Crystal record: Ti4Ru5Ni (P4/mmm)

Ti4Ru5Ni was modelled from Ti4Co5Ni (P4/mmm) by replacing Co by Ru.

How was it computed?
Structure relaxed by PBEsol in a DFT program. Relaxed separately: the machine-learned potential MACE-MPA-0.

Computing times, on virtual CPUs of a shared Intel Xeon (Granite Rapids) server
Method | k-points | One run
PBEsol | 10×10×2 | 2.4 min on 2 CPUs
MACE-MPA-0 | n/a | under 1 s on 1 CPU
One run is the wall time to compute the 10-atom cell from scratch, at fixed geometry with those k-points, plus any analysis of its bands, orbitals and charges, which differs between methods.

The density of states is a broadened average over interpolated bands, and can be 20% or more from the value at the Fermi level itself. Bulk Ti4Ru5Ni was computed with parallel spins. At its relaxed geometry under PBEsol, the lower of two antiparallel starts ends within 15 meV per magnetic atom, so the true order is left open.

Where are the atoms?
The crystal is tetragonal (P4/mmm). Its primitive cell in POSCAR format:
Ti4Ru5Ni
1.0
0 -2.1588 2.1588
0 2.1588 2.1588
-14.7438 0 0
Ti Ru Ni
4 5 1
Direct
0.5 0.5 0.188
0.5 0.5 0.3959
0.5 0.5 0.6041
0.5 0.5 0.812
0 0 0.9084
0 0 0.0916
0 0 0.2951
0 0 0.5
0 0 0.7049
0.5 0.5 0

What does the calculation predict?
Property | Method and value
Formation energy (eV/atom) | PBEsol gives −0.512, MACE-MPA-0 gives −0.542
Spin moment per atom (μB) | PBEsol gives 0.13
Volume per atom (Å³) | PBEsol gives 13.74, MACE-MPA-0 gives 14.20
Bulk modulus (GPa) | MACE-MPA-0 gives 219
Density of states at E_F (states/eV per atom) | PBEsol gives 0.78

It has no band gap in PBEsol, and the states at the Fermi level are mainly Ru d, Ni d and Ti d.

What is known of its stability?
At 0 K, MACE-MPA-0 finds it unstable, with imaginary vibration in a supercell of 40 atoms (down to 57i cm⁻¹).